Tetragonal Ir2CuAl from first principles

Ir2CuAl was derived from Pt2CuAl (P4/mmm) by replacing Pt by Ir.

The geometry is from PBEsol (Quantum ESPRESSO, 45 Ry cutoff) under symmetry constraints. Values from the machine-learned potential PET-OMAD-S follow a separate relaxation.

Computing times, on virtual CPUs of a shared Intel Xeon server
Method | k-points | One run
PBEsol (Quantum ESPRESSO) | 9×9×10 | 1.8 min on 1 CPU
r2SCAN (VASP) | 9×9×10 | not given
PET-OMAD-S | n/a | under 1 s on 1 CPU
One run is the wall time to compute the 4-atom cell from scratch, at fixed geometry with those k-points, plus any analysis of its bands, orbitals and charges, which differs between methods.

The cell's proportions changed by 25% as it relaxed. The thermal expansion is from quasi-harmonic theory to first order, for the perfect crystal. Against 85 measured crystals, PBEsol's mean coefficient was typically 8% off in insulators and 12% in metals, mostly too low, and one time in ten a quarter off or more. The phonons were computed in supercells, with k-meshes of their own and a smearing of 0.3 eV. The learned potential's expansion is only a rough guide: typically 10% off PBEsol's, and at times a third or more. A metal's electrons add a small part, which the learned potential leaves out. The heat capacity is that of harmonic phonons and any free electrons at the static lattice, with the work of expansion. Against 97 measured crystals, PBEsol's heat capacity was typically 1.5% off, and one time in ten 5% or more.

Method | Formation energy (eV/atom) | Volume per atom (Å³) | Mean linear thermal expansion coefficient at 300 K (10⁻⁶/K) | Heat capacity at constant pressure at 300 K (J/(K·mol of atoms))
PBEsol | −0.354 | 13.01 | 8.21 | 23.8
PET-OMAD-S | −0.348 | 12.97 | 9.68 | 23.4

It has no band gap in PBEsol, and the states at the Fermi level are mainly Ir d and Cu d.

At 0 K, PBEsol finds no imaginary vibration at the zone centre.

The crystal is tetragonal (P4/mmm). Its primitive cell in extended XYZ format, in Å:
4
Lattice="4.191 0 0 0 4.191 0 0 0 2.9628" pbc="T T T"
Al 0 0 0
Cu 2.096 2.096 0
Ir 0 2.096 1.481
Ir 2.096 0 1.481